Relaxed structures: Ga2AlN3

In Ga2AlN3, every Al atom was replaced by Sc or In. Each began in the structure of Ga2AlN3, and the atoms and the lattice relaxed within its symmetry.

Ga2ScN3 (P63mc), held on the lattice of Ga2AlN3, relaxed in PBE:
{"group": "P6_3mc", "cell": {"a": 3.188, "c": 15.531}, "sites": [["Ga", "2b", "1/3", "2/3", 0.0026], ["Ga", "2b", "1/3", "2/3", 0.6632], ["N", "2b", "1/3", "2/3", 0.1265], ["N", "2b", "1/3", "2/3", 0.4651], ["N", "2b", "1/3", "2/3", 0.7856], ["Sc", "2b", "1/3", "2/3", 0.332]]}
